Relaxed structures: NiPd3Si8

In NiPd3Si8, every Ni atom was replaced by Ti, Co, Ru or Pt. Each began in the structure of NiPd3Si8, and the atoms and the lattice relaxed within its symmetry.

NiPd3Si8 (Pm-3m), relaxed in AM05 (VASP):
{"group": "Pm-3m", "cell": {"a": 5.654}, "sites": [["Ni", "1b", 0.5, 0.5, 0.5], ["Pd", "3d", 0, 0, 0.5], ["Si", "8g", 0.2592, 0.2592, 0.2592]]}

NiPd3Si8 (Pm-3m), relaxed in MS-B86bl (VASP):
{"group": "Pm-3m", "cell": {"a": 5.681}, "sites": [["Ni", "1b", 0.5, 0.5, 0.5], ["Pd", "3d", 0, 0, 0.5], ["Si", "8g", 0.259, 0.259, 0.259]]}

TiPd3Si8 (Pm-3m), unstable to distortion according to a learned potential, relaxed in PBEsol (our DFT code):
{"group": "Pm-3m", "cell": {"a": 5.798}, "sites": [["Pd", "3d", 0, 0, 0.5], ["Si", "8g", 0.2473, 0.2473, 0.2473], ["Ti", "1b", 0.5, 0.5, 0.5]]}

TiPd3Si8 (Pm-3m), unstable to distortion according to a learned potential, relaxed in AM05 (VASP):
{"group": "Pm-3m", "cell": {"a": 5.786}, "sites": [["Pd", "3d", 0, 0, 0.5], ["Si", "8g", 0.2473, 0.2473, 0.2473], ["Ti", "1b", 0.5, 0.5, 0.5]]}

TiPd3Si8 (Pm-3m), unstable to distortion according to a learned potential, relaxed in MS-B86bl (VASP):
{"group": "Pm-3m", "cell": {"a": 5.829}, "sites": [["Pd", "3d", 0, 0, 0.5], ["Si", "8g", 0.2454, 0.2454, 0.2454], ["Ti", "1b", 0.5, 0.5, 0.5]]}

TiPd3Si8 (Pm-3m), unstable to distortion according to a learned potential, relaxed in HSE06 (our DFT code):
{"group": "Pm-3m", "cell": {"a": 5.809}, "sites": [["Pd", "3d", 0, 0, 0.5], ["Si", "8g", 0.2461, 0.2461, 0.2461], ["Ti", "1b", 0.5, 0.5, 0.5]]}

CoPd3Si8 (Pm-3m), relaxed in PBEsol (our DFT code):
{"group": "Pm-3m", "cell": {"a": 5.625}, "sites": [["Co", "1b", 0.5, 0.5, 0.5], ["Pd", "3d", 0, 0, 0.5], ["Si", "8g", 0.2608, 0.2608, 0.2608]]}

CoPd3Si8 (Pm-3m), relaxed in AM05 (VASP):
{"group": "Pm-3m", "cell": {"a": 5.612}, "sites": [["Co", "1b", 0.5, 0.5, 0.5], ["Pd", "3d", 0, 0, 0.5], ["Si", "8g", 0.2608, 0.2608, 0.2608]]}

CoPd3Si8 (Pm-3m), relaxed in MS-B86bl (VASP):
{"group": "Pm-3m", "cell": {"a": 5.64}, "sites": [["Co", "1b", 0.5, 0.5, 0.5], ["Pd", "3d", 0, 0, 0.5], ["Si", "8g", 0.2606, 0.2606, 0.2606]]}

CoPd3Si8 (Pm-3m), relaxed in HSE06 (our DFT code):
{"group": "Pm-3m", "cell": {"a": 5.618}, "sites": [["Co", "1b", 0.5, 0.5, 0.5], ["Pd", "3d", 0, 0, 0.5], ["Si", "8g", 0.261, 0.261, 0.261]]}

Pd3RuSi8 (Pm-3m), relaxed in PBEsol (our DFT code):
{"group": "Pm-3m", "cell": {"a": 5.697}, "sites": [["Pd", "3d", 0, 0, 0.5], ["Ru", "1b", 0.5, 0.5, 0.5], ["Si", "8g", 0.2535, 0.2535, 0.2535]]}

Pd3RuSi8 (Pm-3m), relaxed in AM05 (VASP):
{"group": "Pm-3m", "cell": {"a": 5.686}, "sites": [["Pd", "3d", 0, 0, 0.5], ["Ru", "1b", 0.5, 0.5, 0.5], ["Si", "8g", 0.2534, 0.2534, 0.2534]]}

Pd3RuSi8 (Pm-3m), relaxed in MS-B86bl (VASP):
{"group": "Pm-3m", "cell": {"a": 5.714}, "sites": [["Pd", "3d", 0, 0, 0.5], ["Ru", "1b", 0.5, 0.5, 0.5], ["Si", "8g", 0.2534, 0.2534, 0.2534]]}

Pd3RuSi8 (Pm-3m), relaxed in HSE06 (our DFT code):
{"group": "Pm-3m", "cell": {"a": 5.691}, "sites": [["Pd", "3d", 0, 0, 0.5], ["Ru", "1b", 0.5, 0.5, 0.5], ["Si", "8g", 0.2538, 0.2538, 0.2538]]}

Pd3PtSi8 (Pm-3m), relaxed in PBEsol (our DFT code):
{"group": "Pm-3m", "cell": {"a": 5.754}, "sites": [["Pd", "3d", 0, 0, 0.5], ["Pt", "1b", 0.5, 0.5, 0.5], ["Si", "8g", 0.249, 0.249, 0.249]]}

Pd3PtSi8 (Pm-3m), relaxed in AM05 (VASP):
{"group": "Pm-3m", "cell": {"a": 5.743}, "sites": [["Pd", "3d", 0, 0, 0.5], ["Pt", "1b", 0.5, 0.5, 0.5], ["Si", "8g", 0.249, 0.249, 0.249]]}

Pd3PtSi8 (Pm-3m), relaxed in MS-B86bl (VASP):
{"group": "Pm-3m", "cell": {"a": 5.768}, "sites": [["Pd", "3d", 0, 0, 0.5], ["Pt", "1b", 0.5, 0.5, 0.5], ["Si", "8g", 0.2493, 0.2493, 0.2493]]}

Pd3PtSi8 (Pm-3m), relaxed in HSE06 (our DFT code):
{"group": "Pm-3m", "cell": {"a": 5.755}, "sites": [["Pd", "3d", 0, 0, 0.5], ["Pt", "1b", 0.5, 0.5, 0.5], ["Si", "8g", 0.2491, 0.2491, 0.2491]]}

TiPd3Si8 (Pm-3m), held on the lattice of NiPd3Si8, relaxed in r2SCAN (our DFT code):
{"group": "Pm-3m", "cell": {"a": 5.679}, "sites": [["Pd", "3d", 0, 0, 0.5], ["Si", "8g", 0.2477, 0.2477, 0.2477], ["Ti", "1b", 0.5, 0.5, 0.5]]}

TiPd3Si8 (Pm-3m), held on the lattice of NiPd3Si8, relaxed in PBEsol (our DFT code):
{"group": "Pm-3m", "cell": {"a": 5.666}, "sites": [["Pd", "3d", 0, 0, 0.5], ["Si", "8g", 0.2484, 0.2484, 0.2484], ["Ti", "1b", 0.5, 0.5, 0.5]]}

TiPd3Si8 (Pm-3m), held on the lattice of NiPd3Si8, relaxed in AM05 (VASP):
{"group": "Pm-3m", "cell": {"a": 5.654}, "sites": [["Pd", "3d", 0, 0, 0.5], ["Si", "8g", 0.2484, 0.2484, 0.2484], ["Ti", "1b", 0.5, 0.5, 0.5]]}

TiPd3Si8 (Pm-3m), held on the lattice of NiPd3Si8, relaxed in MS-B86bl (VASP):
{"group": "Pm-3m", "cell": {"a": 5.681}, "sites": [["Pd", "3d", 0, 0, 0.5], ["Si", "8g", 0.2471, 0.2471, 0.2471], ["Ti", "1b", 0.5, 0.5, 0.5]]}

TiPd3Si8 (Pm-3m), held on the lattice of NiPd3Si8, relaxed in HSE06 (our DFT code):
{"group": "Pm-3m", "cell": {"a": 5.667}, "sites": [["Pd", "3d", 0, 0, 0.5], ["Si", "8g", 0.2476, 0.2476, 0.2476], ["Ti", "1b", 0.5, 0.5, 0.5]]}
